BaSrIn4As4 (P-3m1)

The starting structure is that of SrIn2As2 (P6_3/mmc), with half of the Sr replaced by Ba in one ordered arrangement.

Method
VASP relaxed the cell in PBE, with PBE PAW potentials (As, Sr_sv, In_d, Ba_sv), a 450 eV cutoff, Gaussian smearing of 0.02 eV. A copy was also relaxed with the machine-learned potential PET-OMat-S.

Computing times, on virtual CPUs of a shared server
Method | k-points | One run
PBE (VASP) | 7×7×2 | 3.6 min on 2 CPUs
PET-OMat-S | n/a | under 1 s on 1 CPU
One run is the wall time to compute the 10-atom cell from scratch, at fixed geometry with those k-points, plus any analysis of its bands, orbitals and charges, which differs between methods.

Structure
Trigonal, P-3m1 (No. 164), with a = 4.347 Å, c = 18.576 Å
As 2d (2/3, 1/3, 0.3833), 2d (2/3, 1/3, 0.1063)
Sr 1a (0, 0, 0)
In 2d (1/3, 2/3, 0.1692), 2d (1/3, 2/3, 0.3217)
Ba 1b (0, 0, 1/2)

Sr has 6 As at 3.19 Å.

Stability
At 0 K, PET-OMat-S finds no imaginary vibration in a supercell of 40 atoms.

Properties
Formation energy (eV/atom): PBE gives −0.613, PET-OMat-S gives −0.607
Volume per atom (Å³): PBE gives 30.39, PET-OMat-S gives 30.31
Bulk modulus (GPa): PET-OMat-S gives 41

It has no band gap in PBE.